Computed properties of BaNi4InO7 (F-43m)

This crystal was modelled from BaFe4InO7 (F-43m) by replacing Fe by Ni.

We optimised the atoms and lattice with plane-wave r2SCAN in VASP, keeping the symmetry. For comparison we relaxed it with PBEsol (Quantum ESPRESSO) and the machine-learned potential MACE-MPA-0.

Computing times, on virtual CPUs of a shared Intel Xeon server
Method | k-points | One run
r2SCAN (VASP) | 6×6×6 | not given
r2SCAN (GPAW) | 6×6×6 | 5.8 min on 8 CPUs
PBEsol (Quantum ESPRESSO) | 6×6×6 | not given
rMS-RPBEl (VASP) | 6×6×6 | not given
MACE-MPA-0 | n/a | under 1 s on 1 CPU
One run is the wall time to compute the 13-atom cell from scratch, at fixed geometry with those k-points, plus any analysis of its bands, orbitals and charges, which differs between methods.

r2SCAN often misses the gap of magnetic compounds like this one. The density of states is a broadened average over interpolated bands, and can be 20% or more from the value at the Fermi level itself. The spins were started parallel, and another order may lie lower.

Method | Formation energy (eV/atom) | Spin moment per atom (μB) | Volume per atom (Å³) | Density of states within 0.4 eV of E_F (states/eV per atom)
r2SCAN | −1.450 | 0.69 | 12.70 | 0.53
PBEsol | −1.166 | 0.69 | 12.52 | 0.67
MACE-MPA-0 | n/a | n/a | 13.36 | n/a

It has no band gap in r2SCAN, and the states at the Fermi level are mainly Ni d. The hybrid HSE06 in the program VASP has no result, as it failed a test of convergence. PBEsol+DMFT in the program w2dynamics has no result, as its Monte Carlo chains stayed in different states.

At 0 K, MACE-MPA-0 finds it unstable against strain.

The crystal is cubic (F-43m). Its primitive cell in fractional coordinates:
a, b, c = 6.158, 6.158, 6.158 Å; α, β, γ = 60°, 60°, 60°
O 0.5 0.5 0.5
O 0.9966 0.5034 0.5034
O 0.9966 0.9966 0.5034
O 0.5034 0.9966 0.9966
O 0.5034 0.5034 0.9966
O 0.5034 0.9966 0.5034
O 0.9966 0.5034 0.9966
Ni 0.3716 0.8852 0.3716
Ni 0.3716 0.3716 0.8852
Ni 0.3716 0.3716 0.3716
Ni 0.8852 0.3716 0.3716
In 0.75 0.75 0.75
Ba 0 0 0